Crystal record: GdLaB12 (P4/mmm)

The starting structure is Materials Project mp-1222806.

Method
VASP relaxed the atoms and the lattice in PBE+U, with PBE PAW potentials (B, La, Gd), a 520 eV cutoff, Gaussian smearing of 0.1 eV, U = 6 eV on Gd f and 5×5×3 k-points along the computed cell's own vectors. The spins are collinear and spin–orbit coupling is left out, so no moment has an orbital part. An atom's moment is the part within a sphere round it, so the atoms' moments needn't add up to the cell's. In a test, a search of spin orders like the one below ended with antiparallel spins for three in four known antiferromagnets, and with parallel ones for seven in eight ferromagnets.

Computing times, on virtual CPUs of a shared server
Method | k-points | Work | Runs | Total CPU time
PBE+U (VASP) | 5×5×3 | 1 cell of 28 atoms, relaxed | 7 | 5.9 h
A total includes any relaxation, mostly from another method's geometry, and further runs for band edges, spin states, other properties or references, whose cells and meshes can differ.

The PBE+U formation energy is against the pure elements, each relaxed by the same method, and has no fitted corrections. In a test on known compounds, such values lay typically 0.05 eV per atom from measured enthalpies, and over 0.18 in one case of ten. It doesn't show whether the crystal is stable against other compounds.

Results
Net spin moment of the 28-atom cell: PBE+U gives 0.00 μB
Formation energy: PBE+U gives −0.489 eV/atom
Volume: PBE+U gives 10.08 Å³ per atom

In PBE+U the state given has antiparallel spins that cancel, and no gap or one of under 0.1 eV. Its spins started with sizes of 7 μB on Gd. The cell was doubled to hold this order. The crystal was first relaxed from a start with parallel spins, and two other patterns of signs were then tried at that geometry. The lower lay 8 meV per atom of Gd below the first state, so it was relaxed in its turn and is the one given. The first had parallel spins, with a net moment of 14.13 μB for this cell. So small a difference leaves the true order open. The relaxation kept the symmetry of the atoms and their starting spins. Any distortions of under 0.02 Å were then averaged out.

Structure
The crystal is tetragonal (P4/mmm). Its 28-atom cell in fractional coordinates:
a, b, c = 5.847, 5.847, 8.259 Å; α, β, γ = 90°, 90°, 90°
B 0.6503 0.1503 0.7519
B 0.6503 0.1503 0.2481
B 0.5 0 0.6006
B 0.5 0 0.0988
B 0.6503 0.8497 0.7519
B 0.6503 0.8497 0.2481
B 0.5 0 0.9012
B 0.5 0 0.3994
B 0.3497 0.1503 0.7519
B 0.3497 0.1503 0.2481
B 0.3497 0.8497 0.7519
B 0.3497 0.8497 0.2481
B 0.1503 0.6503 0.7519
B 0.1503 0.6503 0.2481
B 0 0.5 0.6006
B 0 0.5 0.0988
B 0.1503 0.3497 0.7519
B 0.1503 0.3497 0.2481
B 0 0.5 0.9012
B 0 0.5 0.3994
B 0.8497 0.6503 0.7519
B 0.8497 0.6503 0.2481
B 0.8497 0.3497 0.7519
B 0.8497 0.3497 0.2481
La 0 0 0.5
La 0.5 0.5 0.5
Gd 0 0 0
Gd 0.5 0.5 0

Spin moments in μB, in the same order of atoms:
PBE+U: 0.00 0.00 0.00 0.00 0.00 0.00 0.00 0.00 0.00 0.00 0.00 0.00 0.00 0.00 0.00 0.00 0.00 0.00 0.00 0.00 0.00 0.00 0.00 0.00 0.00 0.00 6.89 −6.89